Computed properties of Fe7CoNi6 (P4/mmm)

The starting structure is that of NiFe (P4/mmm), with 1/7 of the Ni replaced by Co in one ordered arrangement.

Method
We optimised the atoms and lattice with plane-wave PBEsol in VASP, keeping the symmetry. We then ran r2SCAN (VASP) on the result. For comparison we relaxed it with the machine-learned potential PET-OMat-S.

Computing times, on virtual CPUs of a shared Intel Xeon server
Method | k-points | One run
PBEsol (VASP) | 12×12×1 | 3.5 min on 8 CPUs
r2SCAN (VASP) | 12×12×1 | 46 min on 6 CPUs
PET-OMat-S | n/a | under 1 s on 1 CPU
One run is the wall time to compute the 14-atom cell from scratch, at fixed geometry with those k-points, plus any analysis of its bands, orbitals and charges, which differs between methods.

The density of states is a broadened average over interpolated bands, and can be 20% or more from the value at the Fermi level itself. The spins were started parallel, and another order may lie lower.

Properties
Property | Method and value
Formation energy (eV/atom) | PBEsol gives −0.033, PET-OMat-S gives −0.046
Bulk modulus (GPa) | PET-OMat-S gives 164
Density of states within 0.4 eV of E_F (states/eV per atom) | PBEsol gives 0.96, r2SCAN gives 0.62

PBEsol in the program Quantum ESPRESSO has no result, as it failed a test of convergence. Local-orbital LDA in the program CP2K has no result, as it didn't converge within the allowed steps.

Stability
At 0 K, PET-OMat-S finds no imaginary vibration at the zone centre.

Structure
The crystal is tetragonal (P4/mmm). Its primitive cell in extended XYZ format, in Å:
14
Lattice="2.4648 0 0 0 2.4648 0 0 0 24.7408" pbc="T T T"
Fe 0 0 22.982
Fe 0 0 1.759
Fe 0 0 5.299
Fe 0 0 8.833
Fe 0 0 12.37
Fe 0 0 15.907
Fe 0 0 19.442
Co 1.232 1.232 0
Ni 1.232 1.232 3.528
Ni 1.232 1.232 7.064
Ni 1.232 1.232 10.603
Ni 1.232 1.232 14.138
Ni 1.232 1.232 17.677
Ni 1.232 1.232 21.212